Relaxed structures: Ga2SeS

Sheets with different numbers of (0001) layers were taken from layered Ga2SeS, stacked as in the bulk. Each sheet stands free in vacuum, and its atoms and in-plane lattice relaxed.

Ga2SeS (P3m1), relaxed in PBE+D3(BJ) (VASP):
{"group": "P3m1", "cell": {"a": 3.682, "c": 15.592}, "sites": [["Ga", "1a", 0, 0, 0.4239], ["Ga", "1a", 0, 0, 0.5806], ["Ga", "1b", "1/3", "2/3", 0.0815], ["Ga", "1b", "1/3", "2/3", 0.9247], ["S", "1a", 0, 0, 0.1488], ["S", "1c", "2/3", "1/3", 0.648], ["Se", "1a", 0, 0, 0.8467], ["Se", "1c", "2/3", "1/3", 0.3458]]}

A sheet of Ga2SeS (P3m1), 2 layers, relaxed in PBE+D3(BJ) (VASP):
8
Lattice="3.6801 0 0 -1.8401 3.1871 0 0 0 25.5447" pbc="T T F"
S 0 0 6.497
Ga 0 2.125 7.548
Ga 0 2.125 9.995
Se 0 0 11.216
S 1.84 1.062 14.336
Ga 0 0 15.384
Ga 0 0 17.83
Se 1.84 1.062 19.055

A sheet of Ga2SeS (P3m1), 3 layers, relaxed in PBE+D3(BJ) (VASP):
12
Lattice="3.6808 0 0 -1.8404 3.1877 0 0 0 33.3351" pbc="T T F"
S 0 0 6.505
Ga 0 2.125 7.556
Ga 0 2.125 10.003
Se 0 0 11.222
S 1.84 1.063 14.327
Ga 0 0 15.373
Ga 0 0 17.817
Se 1.84 1.063 19.038
S 0 0 22.121
Ga 0 2.125 23.167
Ga 0 2.125 25.614
Se 0 0 26.839
